Crystal record: HfTiSnSe2S4 (Cm)

This crystal was derived from HfVSnS6 (Cm; itself made from SnS2 by substitution) by replacing V by Nb, then replacing Nb by Ti, then replacing 33.3% of the S by Se in an ordered pattern.

VASP relaxed the cell in HSE06+D3, with PBE PAW potentials (S, Ti_sv, Se, Sn_d, Hf_pv), a 450 eV cutoff, Gaussian smearing of 0.1 eV, 25% exact exchange screened at 0.2 1/Å, and energies, forces and stresses corrected to twice the k-points along each axis by r2SCAN's change. A copy was also relaxed with r2SCAN+D3(BJ) (VASP).

Computing times, on virtual CPUs of a shared Intel Xeon server
Method | k-points | One run
HSE06+D3 (VASP) | 4×4×2 | 7 min on 16 CPUs
r2SCAN+D3(BJ) (VASP) | 8×8×4 | 3.8 min on 4 CPUs
One run is the wall time to compute the 9-atom cell from scratch, at fixed geometry with those k-points, plus any analysis of its bands, orbitals and charges, which differs between methods. Semilocal runs correct the energies, forces and stresses of HSE06+D3 (VASP) for a coarse k-mesh, and a single run's time leaves them out.

The formation energy's elemental references include the S8 molecule. HSE06+D3 (VASP): In tests on layered crystals, this functional mostly had a layer's own lattice within 1%, but put the layers 2 to 3% too far apart. The HSE06+D3 k-mesh is coarse, which can put its gap about 0.05 eV off.

Method | Band gap (eV) | Formation energy (eV/atom) | Volume per atom (Å³) | Harmonic-mean electron mass (m_e)
HSE06+D3 | 1.02 | n/a | 23.19 | n/a
r2SCAN+D3(BJ) | 0.59 | −1.241 | 22.76 | 0.757

In HSE06+D3 the gap is indirect; the valence edge is mainly Se p. Rev-vdW-DF2 in the program VASP disagrees on the band gap, giving 0.24 eV.

Its HSE06+D3 energy of mixing from HfTiSnS6 and HfTiSnSe6 in the Cm structure is −15 meV/atom.

The crystal is monoclinic (Cm). Its primitive cell in JSON:
{"lattice_angstrom": [[0.0, -3.6073, 0.0], [-6.9581, 1.8037, -0.079], [2.5303, 0.0, -8.2866]], "species": ["Se", "Se", "S", "S", "S", "S", "Ti", "Sn", "Hf"], "fractional": [[0.1908, 0.3816, 0.1257], [0.1488, 0.2976, 0.5431], [0.809, 0.6179, 0.8381], [0.8614, 0.7227, 0.4884], [0.4722, 0.9444, 0.1927], [0.517, 0.034, 0.811], [0.3468, 0.6936, 0.6665], [0.6691, 0.3382, 0.3346], [0.9849, 0.9698, 0.9999]]}